Relaxed structures from a DFT study of F on O's site in Al2O3 (R-3c); F relaxed off the site, like an interstitial beside a vacancy

They can include metastable forms, forms that only their symmetry keeps from distorting, and reference structures, such as a clean host or a free molecule. Many lattices were held, and may come from another functional.

A supercell with the defect (32 Al, 1 F and 47 O atoms, charge -1), relaxed in r2SCAN:
80
Lattice="-4.7539 -8.2341 0 -9.5079 0 0 -4.7539 -2.7447 -8.6536" pbc="T T T"
Al -14.245 -8.236 -8.421
Al -9.499 -8.235 -8.413
Al -11.895 -4.116 -8.411
Al -7.123 -4.109 -8.414
O -13.306 -9.609 -7.595
O -8.562 -9.596 -7.555
O -15.909 -8.303 -7.593
O -11.138 -8.343 -7.57
O -13.533 -6.773 -7.569
O -8.801 -6.733 -7.584
O -10.98 -5.485 -7.561
O -6.227 -5.5 -7.588
O -13.562 -4.285 -7.637
O -8.786 -4.216 -7.565
O -11.152 -2.609 -7.564
O -6.375 -2.633 -7.555
Al -11.892 -6.881 -6.719
Al -7.165 -6.816 -6.735
Al -4.686 -2.816 -6.684
Al -9.486 -2.718 -6.727
Al -16.557 -9.481 -6.306
Al -14.286 -5.497 -6.262
Al -11.859 -9.626 -6.246
Al -9.549 -5.462 -6.238
O -14.844 -9.635 -5.501
O -10.223 -9.715 -5.383
O -12.571 -8.13 -5.405
O -7.881 -8.042 -5.446
O -15.192 -6.858 -5.408
O -10.425 -6.85 -5.4
O -12.636 -5.654 -5.418
O -7.906 -5.59 -5.408
O -5.618 -4.082 -5.426
O -10.305 -3.959 -5.413
O -8.056 -2.756 -5.405
Al -12.133 -3.95 -4.886
F -12.131 -2.041 -4.792
Al -14.219 -8.215 -4.575
Al -7.187 -4.135 -4.561
Al -9.506 -8.226 -4.549
Al -7.127 -6.866 -4.092
Al -11.864 -6.815 -4.072
Al -4.817 -2.77 -4.114
Al -9.538 -2.747 -4.07
O -6.211 -8.24 -3.253
O -8.59 -4.132 -3.251
O -3.83 -4.096 -3.264
O -10.975 -8.223 -3.232
O -13.534 -6.965 -3.248
O -8.769 -6.979 -3.236
O -11.141 -5.417 -3.192
O -6.408 -5.389 -3.233
O -6.425 -2.862 -3.242
O -4.088 -1.258 -3.188
O -8.772 -1.25 -3.244
O -11.025 -2.865 -3.059
Al -9.512 -5.5 -2.402
Al -4.745 -5.479 -2.408
Al -7.134 -1.37 -2.404
Al -2.38 -1.393 -2.407
Al -11.845 -4.126 -1.992
Al -14.271 -8.238 -1.928
Al -9.509 -8.247 -1.911
Al -7.133 -4.125 -1.928
O -12.617 -8.344 -1.077
O -7.853 -8.347 -1.073
O -10.222 -6.773 -1.057
O -5.472 -6.75 -1.079
O -12.806 -5.482 -1.089
O -8.036 -5.5 -1.085
O -10.215 -4.264 -1.056
O -5.484 -4.226 -1.088
O -7.862 -2.644 -1.098
O -3.109 -2.641 -1.076
O -5.691 -1.374 -1.059
O -10.428 -1.347 -1.055
Al -11.887 -6.855 -0.26
Al -9.518 -2.759 -0.265
Al -7.114 -6.868 -0.234
Al -4.747 -2.747 -0.242

A supercell with the defect (64 Al, 1 F and 95 O atoms, charge -1), relaxed in r2SCAN:
160
Lattice="9.5079 -5.4894 -4.3268 0 10.9788 -4.3268 9.5079 5.4894 4.3268" pbc="T T T"
O 7.89 5.598 -7.558
O 10.462 6.876 -7.546
Al 9.578 5.419 -6.678
Al 9.467 2.734 -6.26
Al 11.978 7.007 -6.309
Al 7.149 6.846 -6.245
O 13.688 6.837 -5.509
O 8.782 -1.489 -5.406
O 8.568 1.352 -5.412
O 11.125 2.583 -5.425
O 8.627 4.15 -5.427
O 13.468 4.278 -5.414
O 6.189 5.493 -5.402
O 4.018 6.756 -5.405
O 8.783 6.758 -5.383
O 6.404 8.34 -5.402
O 11.15 8.449 -5.449
O 3.832 9.609 -5.401
Al 11.628 4.294 -4.888
F 11.639 6.204 -4.807
Al 9.515 0.002 -4.572
Al 7.06 4.086 -4.564
Al 4.751 8.236 -4.56
Al 9.519 8.242 -4.557
Al 14.299 8.252 -4.572
Al 9.518 -2.746 -4.073
Al 7.125 1.359 -4.085
Al 11.893 1.433 -4.077
Al 4.737 5.5 -4.089
Al 9.428 5.464 -4.112
Al 14.235 5.474 -4.069
Al 2.366 9.612 -4.086
Al 7.126 9.609 -4.083
Al 11.892 9.62 -4.097
Al 16.664 9.61 -4.076
O 10.235 -1.241 -3.255
O 12.814 0.023 -3.255
O 10.226 1.274 -3.254
O 10.425 4.142 -3.266
O 14.991 6.973 -3.251
O 12.803 8.233 -3.255
O 17.544 8.203 -3.261
O 0.694 9.441 -3.315
O 10.239 9.502 -3.251
O 7.872 -2.858 -3.234
O 5.489 -1.267 -3.23
O 8.048 -0.004 -3.241
O 5.482 1.252 -3.234
O 7.839 2.846 -3.231
O 12.629 2.82 -3.191
O 3.097 2.856 -3.238
O 5.649 4.114 -3.249
O 15.194 4.102 -3.249
O 3.097 5.379 -3.249
O 7.816 5.376 -3.239
O 5.463 6.981 -3.242
O 10.169 6.981 -3.197
O 3.281 8.243 -3.238
O 8.029 8.249 -3.233
O 5.47 9.503 -3.24
O 15.001 9.497 -3.244
O 3.114 11.121 -3.247
O 7.865 11.09 -3.25
O 12.616 11.092 -3.243
O 15.197 12.347 -3.235
O 12.738 5.371 -3.065
Al 7.135 -1.378 -2.395
Al 11.883 -1.305 -2.411
Al 4.746 2.739 -2.407
Al 14.257 2.743 -2.397
Al 9.511 2.762 -2.414
Al 11.873 6.841 -2.418
Al 16.621 6.847 -2.405
Al 2.356 6.853 -2.401
Al 7.108 6.873 -2.398
Al 4.773 11.005 -2.403
Al 9.511 10.977 -2.409
Al 14.265 10.978 -2.402
Al 11.923 4.11 -1.991
Al 4.758 -0.004 -1.925
Al 9.504 0.013 -1.927
Al 14.282 0.009 -1.919
Al 2.378 4.118 -1.924
Al 7.125 4.122 -1.924
Al 16.639 4.106 -1.922
Al 9.498 8.224 -1.918
Al 14.24 8.22 -1.928
Al 4.722 8.263 -1.907
Al 7.132 12.349 -1.926
Al 11.886 12.345 -1.932
O 8.589 -1.366 -1.079
O 13.356 -1.349 -1.08
O 1.652 -0.112 -1.08
O 6.404 -0.113 -1.078
O 11.162 -0.064 -1.094
O 15.928 -0.109 -1.074
O 4.028 1.487 -1.083
O 8.779 1.49 -1.085
O 13.557 1.47 -1.058
O 1.459 2.744 -1.081
O 15.738 2.734 -1.073
O 6.21 2.751 -1.086
O 10.961 2.762 -1.087
O 4.031 4.015 -1.088
O 8.774 4.013 -1.088
O 1.651 5.587 -1.085
O 6.39 5.602 -1.08
O 11.152 5.595 -1.076
O 15.902 5.583 -1.08
O 3.828 6.875 -1.084
O 8.566 6.863 -1.067
O 6.381 8.127 -1.077
O 11.15 8.124 -1.08
O 15.87 8.09 -1.073
O 8.779 9.711 -1.079
O 13.525 9.718 -1.087
O 6.224 10.959 -1.089
O 10.963 10.973 -1.088
O 8.78 12.229 -1.095
O 6.436 13.848 -1.086
O 11.162 13.826 -1.099
O 13.551 3.977 -1.041
O 13.339 6.884 -1.04
Al 2.378 1.374 -0.256
Al 9.51 13.704 -0.26
Al 7.137 1.376 -0.244
Al 11.894 1.398 -0.25
Al 16.657 1.367 -0.227
Al 4.743 5.504 -0.238
Al 9.514 5.49 -0.247
Al 14.251 5.481 -0.244
Al 7.126 9.601 -0.236
Al 11.879 9.6 -0.243
Al 9.516 2.749 0.229
Al 14.275 2.741 0.243
Al 4.774 2.762 0.228
Al 7.131 6.857 0.245
Al 11.885 6.855 0.229
Al 9.502 10.965 0.236
O 5.701 1.378 1.05
O 10.431 1.374 1.077
O 7.87 2.637 1.074
O 12.62 2.629 1.085
O 3.119 2.693 1.052
O 5.493 4.234 1.084
O 10.239 4.228 1.082
O 8.056 5.488 1.083
O 12.805 5.486 1.091
O 5.494 6.748 1.09
O 10.238 6.749 1.086
O 7.865 8.336 1.085
O 10.426 9.599 1.08
O 7.857 10.857 1.082
O 10.225 12.436 1.07
Al 7.144 4.115 1.928
Al 11.888 4.109 1.92
Al 9.51 8.23 1.929
Al 9.512 5.486 2.4
O 8.596 4.114 3.234
O 8.795 6.968 3.255

A supercell with the defect (32 Al, 1 F and 47 O atoms, charge -1), relaxed in HSE06:
80
Lattice="-4.7509 -8.2288 0 -9.5018 0 0 -4.7509 -2.7429 -8.6486" pbc="T T T"
Al -14.237 -8.229 -8.417
Al -9.493 -8.228 -8.409
Al -11.888 -4.112 -8.406
Al -7.119 -4.104 -8.409
O -13.298 -9.601 -7.591
O -8.556 -9.587 -7.552
O -15.9 -8.295 -7.59
O -11.13 -8.337 -7.566
O -13.526 -6.767 -7.566
O -8.797 -6.726 -7.582
O -10.975 -5.48 -7.557
O -6.224 -5.494 -7.583
O -13.555 -4.283 -7.636
O -8.782 -4.212 -7.561
O -11.147 -2.605 -7.561
O -6.37 -2.629 -7.55
Al -11.886 -6.876 -6.718
Al -7.163 -6.808 -6.734
Al -4.681 -2.814 -6.683
Al -9.481 -2.714 -6.726
Al -16.546 -9.47 -6.304
Al -14.28 -5.492 -6.26
Al -11.851 -9.62 -6.242
Al -9.545 -5.457 -6.235
O -14.838 -9.629 -5.497
O -10.214 -9.709 -5.379
O -12.563 -8.125 -5.403
O -7.877 -8.032 -5.445
O -15.184 -6.853 -5.406
O -10.42 -6.844 -5.398
O -12.63 -5.652 -5.417
O -7.902 -5.584 -5.406
O -5.613 -4.076 -5.42
O -10.301 -3.955 -5.411
O -8.053 -2.752 -5.403
Al -12.132 -3.947 -4.903
F -12.135 -2.033 -4.791
Al -14.21 -8.208 -4.574
Al -7.184 -4.131 -4.561
Al -9.501 -8.218 -4.548
Al -7.124 -6.86 -4.09
Al -11.856 -6.808 -4.069
Al -4.817 -2.765 -4.106
Al -9.536 -2.743 -4.068
O -6.208 -8.232 -3.251
O -8.586 -4.127 -3.251
O -3.828 -4.092 -3.267
O -10.969 -8.216 -3.231
O -13.526 -6.959 -3.247
O -8.765 -6.973 -3.235
O -11.134 -5.413 -3.19
O -6.405 -5.383 -3.232
O -6.423 -2.857 -3.239
O -4.088 -1.254 -3.183
O -8.769 -1.247 -3.243
O -11.02 -2.858 -3.059
Al -9.507 -5.495 -2.403
Al -4.743 -5.473 -2.41
Al -7.132 -1.367 -2.404
Al -2.38 -1.39 -2.408
Al -11.838 -4.121 -1.996
Al -14.263 -8.231 -1.927
Al -9.504 -8.24 -1.909
Al -7.129 -4.121 -1.927
O -12.61 -8.337 -1.078
O -7.848 -8.34 -1.072
O -10.217 -6.767 -1.056
O -5.469 -6.744 -1.079
O -12.799 -5.477 -1.091
O -8.032 -5.494 -1.085
O -10.21 -4.26 -1.057
O -5.481 -4.222 -1.089
O -7.858 -2.641 -1.099
O -3.108 -2.637 -1.077
O -5.689 -1.372 -1.058
O -10.423 -1.343 -1.055
Al -11.881 -6.848 -0.263
Al -9.513 -2.755 -0.269
Al -7.11 -6.861 -0.236
Al -4.744 -2.743 -0.244

A supercell with the defect (32 Al, 1 F and 47 O atoms, charge -1), relaxed in PBEsol:
80
Lattice="-4.7727 -8.2666 0 -9.5455 0 0 -4.7727 -2.7555 -8.6721" pbc="T T T"
Al -14.304 -8.269 -8.437
Al -9.539 -8.262 -8.432
Al -11.943 -4.13 -8.422
Al -7.151 -4.122 -8.433
O -13.619 -4.303 -7.655
O -13.359 -9.646 -7.612
O -8.598 -9.629 -7.581
O -11.184 -8.377 -7.588
O -15.974 -8.34 -7.609
O -13.589 -6.796 -7.588
O -8.835 -6.755 -7.603
O -11.021 -5.506 -7.578
O -6.249 -5.519 -7.606
O -8.82 -4.234 -7.585
O -11.195 -2.615 -7.588
O -6.399 -2.639 -7.573
Al -7.19 -6.845 -6.755
Al -11.939 -6.907 -6.74
Al -4.699 -2.821 -6.708
Al -9.525 -2.73 -6.748
Al -11.905 -9.664 -6.259
Al -16.637 -9.533 -6.314
Al -14.339 -5.515 -6.275
Al -9.581 -5.486 -6.253
O -14.918 -9.686 -5.506
O -7.915 -8.07 -5.461
O -10.258 -9.752 -5.395
O -12.624 -8.164 -5.419
O -15.254 -6.884 -5.423
O -10.469 -6.877 -5.415
O -12.687 -5.684 -5.429
O -7.93 -5.611 -5.421
O -5.623 -4.086 -5.435
O -10.33 -3.977 -5.426
O -8.087 -2.763 -5.418
Al -12.151 -3.988 -4.869
F -12.222 -2.032 -4.771
Al -9.545 -8.253 -4.561
Al -14.281 -8.248 -4.591
Al -7.209 -4.147 -4.575
Al -7.158 -6.889 -4.102
Al -11.916 -6.847 -4.082
Al -9.572 -2.754 -4.081
Al -4.829 -2.771 -4.114
O -6.236 -8.269 -3.263
O -13.591 -6.993 -3.256
O -8.622 -4.144 -3.259
O -3.848 -4.109 -3.267
O -8.811 -1.251 -3.253
O -11.021 -8.25 -3.239
O -8.808 -7.002 -3.245
O -11.194 -5.423 -3.219
O -6.435 -5.405 -3.243
O -6.451 -2.87 -3.249
O -4.118 -1.252 -3.181
O -11.072 -2.884 -3.075
Al -9.554 -5.516 -2.416
Al -4.767 -5.5 -2.419
Al -7.164 -1.372 -2.411
Al -2.393 -1.397 -2.425
Al -11.898 -4.139 -1.989
Al -14.329 -8.269 -1.931
Al -9.55 -8.274 -1.909
Al -7.163 -4.139 -1.93
O -12.669 -8.378 -1.081
O -7.884 -8.378 -1.076
O -10.267 -6.791 -1.066
O -5.495 -6.772 -1.085
O -12.858 -5.501 -1.096
O -8.072 -5.519 -1.089
O -10.26 -4.282 -1.062
O -5.506 -4.243 -1.09
O -7.893 -2.651 -1.102
O -3.121 -2.648 -1.082
O -10.474 -1.352 -1.064
O -5.719 -1.376 -1.06
Al -11.937 -6.88 -0.265
Al -9.557 -2.769 -0.273
Al -7.144 -6.892 -0.24
Al -4.767 -2.753 -0.247
